Relaxed structures: PtAu

Films of PtAu with (110) faces were cut to different thicknesses. Each has the bulk's composition, and bare surfaces. Indices refer to the conventional cell of the ordered crystal (P4/mmm). On the cubic axes of the simpler crystal in which Pt and Au aren't told apart, (110) is of the type {100}. The in-plane lattice was held at the bulk's, and all atoms relaxed.

The (110) surface of PtAu (P4/mmm), 6.0 Å film, relaxed in PBE (GPAW):
6
Lattice="4.1567 0 0 0 4.0266 0 0 0 17.0245" pbc="T T F"
Au 0 2.013 6.412
Pt 2.078 0 6.628
Au 0 0 8.512
Pt 2.078 2.013 8.512
Pt 2.078 0 10.397
Au 0 2.013 10.613

The (110) surface of PtAu (P4/mmm), 8.0 Å film, relaxed in PBE (GPAW):
8
Lattice="4.1567 0 0 0 4.0266 0 0 0 19.0367" pbc="T T F"
Au 0 2.013 6.413
Pt 2.078 0 6.63
Au 0 0 8.504
Pt 2.078 2.013 8.528
Pt 2.078 0 10.509
Au 0 2.013 10.533
Pt 2.078 2.013 12.406
Au 0 0 12.624

The (110) surface of PtAu (P4/mmm), 10.1 Å film, relaxed in PBE (GPAW):
10
Lattice="4.1567 0 0 0 4.0266 0 0 0 21.049" pbc="T T F"
Au 0 2.013 6.416
Pt 2.078 0 6.616
Au 0 0 8.506
Pt 2.078 2.013 8.535
Pt 2.078 0 10.524
Au 0 2.013 10.524
Au 0 0 12.543
Pt 2.078 2.013 12.514
Pt 2.078 0 14.433
Au 0 2.013 14.633

The (110) surface of PtAu (P4/mmm), 12.1 Å film, relaxed in PBE (GPAW):
12
Lattice="4.1567 0 0 0 4.0266 0 0 0 23.0612" pbc="T T F"
Au 0 2.013 6.408
Pt 2.078 0 6.619
Au 0 0 8.51
Pt 2.078 2.013 8.509
Pt 2.078 0 10.523
Au 0 2.013 10.525
Au 0 0 12.536
Pt 2.078 2.013 12.539
Pt 2.078 0 14.553
Au 0 2.013 14.551
Pt 2.078 2.013 16.443
Au 0 0 16.653
